Relaxed structures: MgTa2O6

In MgTa2O6, one Ta atom in 8 was replaced by Ge or Re. All runs used one cell of 36 atoms, in which the atoms and the lattice relaxed.

Ge substituting for Ta in MgTa2O6 (P42/mnm), 1 in 8, relaxed in r2SCAN:
36
Lattice="-4.6954 4.6954 0 -4.7048 -4.7048 0 0.0047 4.7001 9.1494" pbc="T T T"
O -6.158 -1.462 0.014
O -7.941 1.45 0.004
O -3.243 1.453 0.014
O -6.155 3.236 0.004
Mg -4.695 4.695 0.076
O -3.758 -0.947 1.594
O -5.642 0.938 1.594
Ta -7.048 2.343 1.594
Ta -2.348 2.348 1.562
O -0.938 0.938 1.674
O -3.758 3.758 1.674
O -6.095 -1.4 2.984
Ta -4.7 -0.005 3.044
O -8.03 1.36 2.955
O -3.305 1.39 2.984
O -6.065 3.326 2.955
Ge -4.695 4.695 3.024
O -3.822 3.822 4.487
O -5.569 5.569 4.487
O -3.804 -0.901 4.578
O -5.596 0.891 4.578
Mg -7.048 2.343 4.574
Mg -2.348 2.348 4.573
Ta -4.695 4.695 6.023
Ta -4.7 -0.005 6.124
O -3.303 1.392 6.167
O -6.099 3.292 6.18
O -1.392 3.303 6.167
O -3.292 6.099 6.18
O -3.742 3.742 7.5
O -5.649 5.649 7.5
O -5.649 0.944 7.568
Ta -7.048 2.343 7.624
Ta -2.348 2.348 7.645
O -8.447 3.742 7.568
Mg -4.695 4.695 9.115

Ge substituting for Ta in MgTa2O6 (P42/mnm), 1 in 8, relaxed in PBEsol:
36
Lattice="-4.6989 4.6989 0 -4.7097 -4.7097 0 0.0054 4.7043 9.1408" pbc="T T T"
O -6.163 -1.464 0.013
O -7.947 1.45 0.004
O -3.246 1.453 0.013
O -6.16 3.238 0.004
Mg -4.699 4.699 0.073
O -3.761 -0.949 1.595
O -5.648 0.938 1.595
Ta -7.054 2.344 1.59
Ta -2.349 2.349 1.557
O -0.942 0.942 1.668
O -3.757 3.757 1.668
O -8.036 1.362 2.948
O -6.072 3.326 2.948
O -6.099 -1.401 2.977
Ta -4.704 -0.005 3.041
O -3.309 1.39 2.977
Ge -4.699 4.699 3.024
O -3.822 3.822 4.49
O -5.575 5.575 4.49
O -3.808 -0.902 4.574
O -5.601 0.891 4.574
Mg -7.054 2.344 4.57
Mg -2.349 2.349 4.569
Ta -4.699 4.699 6.023
Ta -4.704 -0.005 6.116
O -3.307 1.392 6.167
O -6.102 3.296 6.181
O -1.392 3.307 6.167
O -3.296 6.102 6.181
O -3.743 3.743 7.49
O -5.654 5.654 7.49
O -5.655 0.945 7.557
Ta -7.054 2.344 7.617
Ta -2.349 2.349 7.638
O -8.453 3.743 7.557
Mg -4.699 4.699 9.108

Ge substituting for Ta in MgTa2O6 (P42/mnm), 1 in 8, relaxed in r2SCAN+rVV10:
36
Lattice="-4.6816 4.6816 0 -4.6907 -4.6907 0 0.0045 4.6862 9.1342" pbc="T T T"
O -6.136 -1.455 0.014
O -7.92 1.443 0.005
O -3.236 1.445 0.014
O -6.134 3.229 0.005
Mg -4.682 4.682 0.075
O -3.747 -0.943 1.587
O -5.625 0.934 1.587
Ta -7.027 2.336 1.59
Ta -2.341 2.341 1.558
O -0.934 0.934 1.669
O -3.747 3.747 1.669
O -6.078 -1.396 2.984
Ta -4.686 -0.005 3.04
O -8.007 1.356 2.955
O -3.294 1.387 2.984
O -6.047 3.317 2.955
Ge -4.682 4.682 3.019
O -3.807 3.807 4.479
O -5.556 5.556 4.479
O -3.79 -0.901 4.571
O -5.582 0.892 4.571
Mg -7.027 2.336 4.565
Mg -2.341 2.341 4.565
Ta -4.682 4.682 6.01
Ta -4.686 -0.005 6.113
O -3.292 1.39 6.153
O -6.082 3.282 6.166
O -1.39 3.292 6.153
O -3.282 6.082 6.166
O -3.733 3.733 7.491
O -5.631 5.631 7.491
O -5.631 0.94 7.561
Ta -7.027 2.336 7.612
Ta -2.341 2.341 7.633
O -8.423 3.733 7.561
Mg -4.682 4.682 9.099

Re substituting for Ta in MgTa2O6 (P42/mnm), 1 in 8, spin-polarized, relaxed in r2SCAN:
36
Lattice="-4.7145 4.7145 0 -4.7087 -4.7087 0 -0.0029 4.7116 9.1956" pbc="T T T"
O -7.96 1.469 0.003
O -6.178 3.251 0.003
Mg -4.714 4.715 0.024
Ta -7.069 2.36 1.524
Ta -2.357 2.357 1.544
O -3.75 -0.959 1.631
O -5.673 0.965 1.631
O -0.952 0.952 1.617
O -3.762 3.762 1.617
O -6.111 -1.396 2.982
O -8.049 1.38 2.991
O -3.313 1.402 2.982
O -6.088 3.341 2.991
Re -4.714 4.715 3.048
Ta -4.712 0.003 3.073
O -3.816 -0.893 4.604
O -5.607 0.899 4.604
Mg -7.069 2.36 4.607
Mg -2.357 2.357 4.581
O -3.815 3.815 4.588
O -5.614 5.614 4.588
Ta -4.714 4.714 6.114
Ta -4.712 0.003 6.153
O -3.309 1.406 6.204
O -6.118 3.311 6.212
O -1.406 3.309 6.204
O -3.311 6.118 6.212
O -5.663 0.954 7.588
Ta -2.357 2.357 7.638
O -8.475 3.766 7.588
O -3.759 3.759 7.573
O -5.67 5.67 7.573
Ta -7.069 2.36 7.656
O -6.173 3.256 9.192
Mg -4.714 4.715 9.188
O -3.256 6.173 9.192

Re substituting for Ta in MgTa2O6 (P42/mnm), 1 in 8, spin-polarized, relaxed in PBEsol:
36
Lattice="-4.717 4.717 0 -4.7124 -4.7124 0 -0.0023 4.7147 9.175" pbc="T T T"
O -7.966 1.468 0.003
O -6.18 3.254 0.003
Mg -4.717 4.717 0.026
Ta -7.073 2.361 1.532
Ta -2.358 2.358 1.54
O -3.755 -0.957 1.622
O -5.674 0.962 1.622
O -0.952 0.952 1.632
O -3.765 3.765 1.632
O -6.114 -1.397 2.973
O -8.059 1.375 2.965
O -3.316 1.401 2.973
O -6.088 3.346 2.965
Ta -4.715 0.002 3.06
Re -4.717 4.717 3.054
O -3.817 -0.895 4.592
O -5.612 0.9 4.592
Mg -7.073 2.361 4.598
Mg -2.358 2.358 4.572
O -3.819 3.819 4.572
O -5.614 5.614 4.572
Ta -4.715 0.002 6.136
Ta -4.717 4.717 6.112
O -3.311 1.406 6.194
O -6.12 3.314 6.196
O -1.406 3.311 6.194
O -3.314 6.12 6.196
O -5.668 0.956 7.567
Ta -7.073 2.361 7.639
Ta -2.358 2.358 7.629
O -8.478 3.766 7.567
O -3.761 3.761 7.554
O -5.673 5.673 7.554
O -6.177 3.257 9.169
Mg -4.717 4.717 9.173
O -3.257 6.177 9.169

Re substituting for Ta in MgTa2O6 (P42/mnm), 1 in 8, spin-polarized, relaxed in r2SCAN+rVV10:
36
Lattice="-4.7003 4.7003 0 -4.6946 -4.6946 0 -0.0028 4.6975 9.1803" pbc="T T T"
O -7.939 1.461 0.003
O -6.156 3.245 0.003
Mg -4.7 4.7 0.023
Ta -7.048 2.353 1.521
Ta -2.35 2.35 1.54
O -3.74 -0.955 1.623
O -0.948 0.948 1.612
O -5.655 0.96 1.623
O -3.752 3.752 1.612
O -6.093 -1.393 2.981
O -8.024 1.377 2.99
O -3.302 1.399 2.981
O -6.072 3.329 2.99
Re -4.7 4.7 3.045
Ta -4.697 0.003 3.069
O -3.801 -0.893 4.596
O -5.594 0.899 4.596
Mg -7.048 2.353 4.599
Mg -2.35 2.35 4.573
O -3.8 3.8 4.58
O -5.601 5.601 4.58
Ta -4.697 0.003 6.141
Ta -4.7 4.7 6.102
O -3.298 1.403 6.189
O -6.1 3.3 6.197
O -1.403 3.298 6.189
O -3.3 6.1 6.197
O -5.645 0.95 7.58
Ta -7.048 2.353 7.644
Ta -2.35 2.35 7.627
O -3.749 3.749 7.564
O -8.45 3.756 7.58
O -5.652 5.652 7.564
O -6.151 3.249 9.177
Mg -4.7 4.7 9.173
O -3.249 6.151 9.177
